YScSn2 (Amm2)

YScSn2 was modelled from ScGe (Cmcm) by replacing 50% of the Sc by Y in an ordered pattern, then replacing Ge by Sn.

We optimised the atoms and lattice with plane-wave r2SCAN in our DFT code, keeping the symmetry. For comparison we relaxed it with the hybrid HSE06 (our DFT code), PBEsol (our DFT code) and the machine-learned potential SevenNet-0.

Computing times, on virtual CPUs of a shared AMD EPYC server
Method | k-points | One run
r2SCAN (our DFT code) | 10×10×10 | 1.7 min on 1 CPU
r2SCAN (GPAW) | 10×10×10 | not given
PBEsol (our DFT code) | 10×10×10 | 55 s on 1 CPU
r2SCAN+SOC (our DFT code) | 10×10×10 | 2 min on 2 CPUs
MS-B86bl (VASP) | 10×10×10 | not given
HSE06 (our DFT code) | 8×8×8 | 65 s on 6 CPUs
SevenNet-0 | n/a | under 1 s on 1 CPU
One run is the wall time to compute the 4-atom cell from scratch, at fixed geometry with those k-points, plus any analysis of its bands, orbitals and charges, which differs between methods.

The Fermi velocity is from interpolated bands, which at times puts it 10 to 20% too low. HSE06 tends to make a metal's bands too wide and its moments too large, so a GGA is often nearer to measurement. The density of states is a broadened average over interpolated bands, and can be 20% or more from the value at the Fermi level itself.

data_YScSn2
_symmetry_space_group_name_H-M 'Amm2'
_symmetry_Int_Tables_number 38
_cell_length_a 4.218
_cell_length_b 4.384
_cell_length_c 11.139
_cell_angle_alpha 90
_cell_angle_beta 90
_cell_angle_gamma 90
loop_
_atom_site_label
_atom_site_fract_x
_atom_site_fract_y
_atom_site_fract_z
Sc1 0.5 0 0.1325
Y1 0 0 0.8672
Sn1 0.5 0 0.4045
Sn2 0 0 0.5958

At 0 K, r2SCAN finds no imaginary vibration at the zone centre.

Property | r2SCAN | HSE06 | PBEsol | SevenNet-0
Formation energy (eV/atom) | −0.752 | −0.750 | −0.745 | −0.711
Volume per atom (Å³) | 25.75 | 25.59 | 24.91 | 26.08
Bulk modulus (GPa) | n/a | 73 | 74 | 64
Density of states at E_F (states/eV per atom) | 0.54 | 0.45 | 0.58 | n/a
Shear modulus (GPa) | n/a | 34 | 34 | 16
Debye temperature from elasticity (K) | n/a | 269 | 268 | 186
Highest phonon at Γ (cm⁻¹) | 200 | 205 | 203 | 156
Mean Fermi velocity (10⁵ m/s) | 4.6 | 5.6 | 4.3 | n/a

It has no band gap in r2SCAN, and the states at the Fermi level are mainly Sc d and Y d. It has none in HSE06 either. TM in the program VASP has no result, as its relaxation didn't settle in 14 steps.